Relaxed structures: ScCuO2

In ScCuO2, one Sc atom in 8 was replaced by Ca or Sr. All runs used one cell of 32 atoms, in which the atoms and the lattice relaxed.

ScCuO2 (P63/mmc), relaxed in r2SCAN+D3(BJ):
{"group": "P6_3/mmc", "cell": {"a": 3.201, "c": 11.335}, "sites": [["Cu", "2d", "1/3", "2/3", 0.75], ["O", "4f", "1/3", "2/3", 0.5897], ["Sc", "2a", 0, 0, 0]]}

ScCuO2 (P63/mmc), relaxed in r2SCAN0:
{"group": "P6_3/mmc", "cell": {"a": 3.208, "c": 11.33}, "sites": [["Cu", "2c", "1/3", "2/3", 0.25], ["O", "4f", "1/3", "2/3", 0.0892], ["Sc", "2a", 0, 0, 0]]}

Ca substituting for Sc in ScCuO2 (P63/mmc), 1 in 8, spin-polarized, relaxed in r2SCAN:
{"group": "P-3m1", "cell": {"a": 6.493, "c": 11.369}, "sites": [["Ca", "1a", 0, 0, 0], ["Cu", "2d", "1/3", "2/3", 0.7484], ["Cu", "6i", 0.1806, 0.3612, 0.2514], ["O", "2d", "1/3", "2/3", 0.5883], ["O", "2d", "1/3", "2/3", 0.9067], ["O", "6i", 0.1668, 0.3336, 0.4116], ["O", "6i", 0.1787, 0.3574, 0.0936], ["Sc", "1b", 0, 0, 0.5], ["Sc", "3e", 0, 0.5, 0], ["Sc", "3f", 0, 0.5, 0.5]]}

Ca substituting for Sc in ScCuO2 (P63/mmc), 1 in 8, spin-polarized, relaxed in PBEsol:
{"group": "P-3m1", "cell": {"a": 6.467, "c": 11.3}, "sites": [["Ca", "1a", 0, 0, 0], ["Cu", "2d", "1/3", "2/3", 0.7483], ["Cu", "6i", 0.1842, 0.3683, 0.2517], ["O", "2d", "1/3", "2/3", 0.5881], ["O", "2d", "1/3", "2/3", 0.907], ["O", "6i", 0.1668, 0.3336, 0.4117], ["O", "6i", 0.1786, 0.3573, 0.0934], ["Sc", "1b", 0, 0, 0.5], ["Sc", "3e", 0, 0.5, 0], ["Sc", "3f", 0, 0.5, 0.5]]}

Ca substituting for Sc in ScCuO2 (P63/mmc), 1 in 8, spin-polarized, relaxed in r2SCAN+D3(BJ):
{"group": "P-3m1", "cell": {"a": 6.46, "c": 11.353}, "sites": [["Ca", "1a", 0, 0, 0], ["Cu", "2d", "1/3", "2/3", 0.7485], ["Cu", "6i", 0.1805, 0.3609, 0.2515], ["O", "2d", "1/3", "2/3", 0.5885], ["O", "2d", "1/3", "2/3", 0.9067], ["O", "6i", 0.1668, 0.3335, 0.4114], ["O", "6i", 0.1785, 0.357, 0.0938], ["Sc", "1b", 0, 0, 0.5], ["Sc", "3e", 0, 0.5, 0], ["Sc", "3f", 0, 0.5, 0.5]]}

Sr substituting for Sc in ScCuO2 (P63/mmc), 1 in 8, spin-polarized, relaxed in r2SCAN:
{"group": "P-3m1", "cell": {"a": 6.566, "c": 11.359}, "sites": [["Cu", "2d", "1/3", "2/3", 0.7475], ["Cu", "6i", 0.1872, 0.3744, 0.2533], ["O", "2d", "1/3", "2/3", 0.5873], ["O", "2d", "1/3", "2/3", 0.9059], ["O", "6i", 0.1669, 0.3338, 0.4129], ["O", "6i", 0.1855, 0.3709, 0.0954], ["Sc", "1b", 0, 0, 0.5], ["Sc", "3e", 0, 0.5, 0], ["Sc", "3f", 0, 0.5, 0.5], ["Sr", "1a", 0, 0, 0]]}

Sr substituting for Sc in ScCuO2 (P63/mmc), 1 in 8, spin-polarized, relaxed in PBEsol:
{"group": "P-3m1", "cell": {"a": 6.54, "c": 11.288}, "sites": [["Cu", "2d", "1/3", "2/3", 0.7473], ["Cu", "6i", 0.1901, 0.3801, 0.2537], ["O", "2d", "1/3", "2/3", 0.587], ["O", "2d", "1/3", "2/3", 0.9062], ["O", "6i", 0.1668, 0.3336, 0.4131], ["O", "6i", 0.1853, 0.3705, 0.0952], ["Sc", "1b", 0, 0, 0.5], ["Sc", "3e", 0, 0.5, 0], ["Sc", "3f", 0, 0.5, 0.5], ["Sr", "1a", 0, 0, 0]]}

Sr substituting for Sc in ScCuO2 (P63/mmc), 1 in 8, spin-polarized, relaxed in r2SCAN+D3(BJ):
{"group": "P-3m1", "cell": {"a": 6.534, "c": 11.344}, "sites": [["Cu", "2d", "1/3", "2/3", 0.7475], ["Cu", "6i", 0.187, 0.374, 0.2534], ["O", "2d", "1/3", "2/3", 0.5875], ["O", "2d", "1/3", "2/3", 0.9059], ["O", "6i", 0.1668, 0.3337, 0.4127], ["O", "6i", 0.1854, 0.3707, 0.0956], ["Sc", "1b", 0, 0, 0.5], ["Sc", "3e", 0, 0.5, 0], ["Sc", "3f", 0, 0.5, 0.5], ["Sr", "1a", 0, 0, 0]]}
